Relaxed structures: In2Te3

A uniaxial stress strained In2Te3 along [11-20]. Positive strain is tensile. The atoms and the rest of the lattice relaxed, so that the only stress is the imposed one.

In2Te3 (R-3m), relaxed in r2SCAN+D3(BJ):
{"group": "R-3m", "cell": {"a": 4.268, "c": 29.338}, "sites": [["In", "6c", 0, 0, 0.3999], ["Te", "3a", 0, 0, 0], ["Te", "6c", 0, 0, 0.2161]]}

In2Te3 (R-3m), relaxed in HSE06+D3(BJ):
{"group": "R-3m", "cell": {"a": 4.21, "c": 28.27}, "sites": [["In", "6c", 0, 0, 0.4011], ["Te", "3a", 0, 0, 0], ["Te", "6c", 0, 0, 0.2132]]}

In2Te3 (R-3m), +0.75% uniaxial strain along [11-20], relaxed in r2SCAN+D3(BJ):
{"group": "C2/m", "cell": {"a": 7.375, "b": 4.299, "c": 10.052, "beta": 104.08}, "sites": [["In", "4i", 0.1011, 0.5, 0.8], ["Te", "2a", 0, 0, 0], ["Te", "4i", 0.2164, 0, 0.648]]}

In2Te3 (R-3m), +0.75% uniaxial strain along [11-20], relaxed in rVV10:
{"group": "C2/m", "cell": {"a": 7.582, "b": 4.42, "c": 9.952, "beta": 104.56}, "sites": [["In", "4i", 0.0996, 0.5, 0.796], ["Te", "2a", 0, 0, 0], ["Te", "4i", 0.213, 0, 0.6373]]}

In2Te3 (R-3m), +0.75% uniaxial strain along [11-20], relaxed in HSE06+D3(BJ):
{"group": "C2/m", "cell": {"a": 7.276, "b": 4.241, "c": 9.697, "beta": 104.28}, "sites": [["In", "4i", 0.1001, 0.5, 0.7967], ["Te", "2a", 0, 0, 0], ["Te", "4i", 0.214, 0, 0.6396]]}

In2Te3 (R-3m), +1.5% uniaxial strain along [11-20], relaxed in r2SCAN+D3(BJ):
{"group": "C2/m", "cell": {"a": 7.359, "b": 4.331, "c": 10.02, "beta": 104.01}, "sites": [["In", "4i", 0.1021, 0.5, 0.7997], ["Te", "2a", 0, 0, 0], ["Te", "4i", 0.2168, 0, 0.6478]]}

In2Te3 (R-3m), +1.5% uniaxial strain along [11-20], relaxed in rVV10:
{"group": "C2/m", "cell": {"a": 7.566, "b": 4.453, "c": 9.92, "beta": 104.44}, "sites": [["In", "4i", 0.1004, 0.5, 0.7958], ["Te", "2a", 0, 0, 0], ["Te", "4i", 0.2134, 0, 0.6371]]}

In2Te3 (R-3m), +1.5% uniaxial strain along [11-20], relaxed in HSE06+D3(BJ):
{"group": "C2/m", "cell": {"a": 7.26, "b": 4.273, "c": 9.664, "beta": 104.17}, "sites": [["In", "4i", 0.1008, 0.5, 0.7964], ["Te", "2a", 0, 0, 0], ["Te", "4i", 0.2142, 0, 0.6394]]}

In2Te3 (R-3m), +2.25% uniaxial strain along [11-20], relaxed in r2SCAN+D3(BJ):
{"group": "C2/m", "cell": {"a": 7.342, "b": 4.363, "c": 9.988, "beta": 103.93}, "sites": [["In", "4i", 0.1031, 0.5, 0.7994], ["Te", "2a", 0, 0, 0], ["Te", "4i", 0.2173, 0, 0.6476]]}

In2Te3 (R-3m), +2.25% uniaxial strain along [11-20], relaxed in rVV10:
{"group": "C2/m", "cell": {"a": 7.549, "b": 4.486, "c": 9.885, "beta": 104.3}, "sites": [["In", "4i", 0.1013, 0.5, 0.7956], ["Te", "2a", 0, 0, 0], ["Te", "4i", 0.2138, 0, 0.6369]]}

In2Te3 (R-3m), +2.25% uniaxial strain along [11-20], relaxed in HSE06+D3(BJ):
{"group": "C2/m", "cell": {"a": 7.243, "b": 4.304, "c": 9.629, "beta": 104.04}, "sites": [["In", "4i", 0.1017, 0.5, 0.7961], ["Te", "2a", 0, 0, 0], ["Te", "4i", 0.2145, 0, 0.6392]]}

In2Te3 (R-3m), +2.25% uniaxial strain along [11-20], other dimensions held, relaxed in r2SCAN+D3(BJ):
{"group": "C2/m", "cell": {"a": 7.391, "b": 4.363, "c": 10.08, "beta": 104.15}, "sites": [["In", "4i", 0.1026, 0.5, 0.8001], ["Te", "2a", 0, 0, 0], ["Te", "4i", 0.2173, 0, 0.65]]}

In2Te3 (R-3m), +2.25% uniaxial strain along [11-20], other dimensions held, relaxed in rVV10:
{"group": "C2/m", "cell": {"a": 7.599, "b": 4.486, "c": 9.988, "beta": 104.69}, "sites": [["In", "4i", 0.1006, 0.5, 0.7959], ["Te", "2a", 0, 0, 0], ["Te", "4i", 0.213, 0, 0.6386]]}

In2Te3 (R-3m), +2.25% uniaxial strain along [11-20], other dimensions held, relaxed in HSE06+D3(BJ):
{"group": "C2/m", "cell": {"a": 7.291, "b": 4.304, "c": 9.734, "beta": 104.46}, "sites": [["In", "4i", 0.1009, 0.5, 0.7965], ["Te", "2a", 0, 0, 0], ["Te", "4i", 0.2137, 0, 0.6414]]}
